Relaxed structures: Pt3Pd2Ni3Si4

A uniaxial stress strained Pt3Pd2Ni3Si4 along [001]. Positive strain is tensile. Indices refer to the conventional cell of the ordered crystal (Pm). The atoms and the rest of the lattice relaxed, so that the only stress is the imposed one.

Pt3Pd2Ni3Si4 (Pm), +0.5% uniaxial strain along [001], relaxed in PBE:
{"group": "Pm", "cell": {"a": 6.294, "b": 3.581, "c": 7.216, "beta": 90.81}, "sites": [["Ni", "1a", 0.362, 0, 0.18], ["Ni", "1a", 0.8623, 0, 0.8258], ["Ni", "1b", 0.0575, 0.5, 0.0786], ["Pd", "1a", 0.9874, 0, 0.3838], ["Pd", "1b", 0.12, 0.5, 0.6793], ["Pt", "1a", 0.4604, 0, 0.6029], ["Pt", "1b", 0.5348, 0.5, 0.921], ["Pt", "1b", 0.6384, 0.5, 0.3201], ["Si", "1a", 0.2293, 0, 0.8925], ["Si", "1a", 0.7476, 0, 0.1142], ["Si", "1b", 0.2568, 0.5, 0.3663], ["Si", "1b", 0.7435, 0.5, 0.6355]]}

Pt3Pd2Ni3Si4 (Pm), +1% uniaxial strain along [001], relaxed in PBE:
{"group": "Pm", "cell": {"a": 6.29, "b": 3.57, "c": 7.252, "beta": 90.83}, "sites": [["Ni", "1a", 0.3617, 0, 0.1792], ["Ni", "1a", 0.8626, 0, 0.8269], ["Ni", "1b", 0.0576, 0.5, 0.0783], ["Pd", "1a", 0.9872, 0, 0.3831], ["Pd", "1b", 0.1198, 0.5, 0.6784], ["Pt", "1a", 0.4611, 0, 0.6036], ["Pt", "1b", 0.5354, 0.5, 0.9214], ["Pt", "1b", 0.6377, 0.5, 0.3207], ["Si", "1a", 0.2297, 0, 0.8923], ["Si", "1a", 0.7475, 0, 0.1143], ["Si", "1b", 0.2565, 0.5, 0.3662], ["Si", "1b", 0.7433, 0.5, 0.6355]]}

Pt3Pd2Ni3Si4 (Pm), +1.5% uniaxial strain along [001], relaxed in PBE:
{"group": "Pm", "cell": {"a": 6.288, "b": 3.558, "c": 7.288, "beta": 90.88}, "sites": [["Ni", "1a", 0.3616, 0, 0.1783], ["Ni", "1a", 0.8628, 0, 0.8281], ["Ni", "1b", 0.0579, 0.5, 0.078], ["Pd", "1a", 0.9873, 0, 0.3821], ["Pd", "1b", 0.1193, 0.5, 0.6776], ["Pt", "1a", 0.4614, 0, 0.6043], ["Pt", "1b", 0.5359, 0.5, 0.9218], ["Pt", "1b", 0.6372, 0.5, 0.3215], ["Si", "1a", 0.2299, 0, 0.8921], ["Si", "1a", 0.7474, 0, 0.1145], ["Si", "1b", 0.2564, 0.5, 0.3661], ["Si", "1b", 0.7429, 0.5, 0.6356]]}

Pt3Pd2Ni3Si4 (Pm), +1.5% uniaxial strain along [001], other dimensions held, relaxed in PBE:
{"group": "Pm", "cell": {"a": 6.295, "b": 3.593, "c": 7.288, "beta": 90.75}, "sites": [["Ni", "1a", 0.3622, 0, 0.1785], ["Ni", "1a", 0.8624, 0, 0.8279], ["Ni", "1b", 0.0601, 0.5, 0.077], ["Pd", "1a", 0.9878, 0, 0.3814], ["Pd", "1b", 0.1189, 0.5, 0.6774], ["Pt", "1a", 0.4615, 0, 0.6054], ["Pt", "1b", 0.5359, 0.5, 0.9224], ["Pt", "1b", 0.6371, 0.5, 0.3219], ["Si", "1a", 0.2298, 0, 0.8914], ["Si", "1a", 0.7464, 0, 0.1151], ["Si", "1b", 0.2559, 0.5, 0.3653], ["Si", "1b", 0.742, 0.5, 0.6365]]}
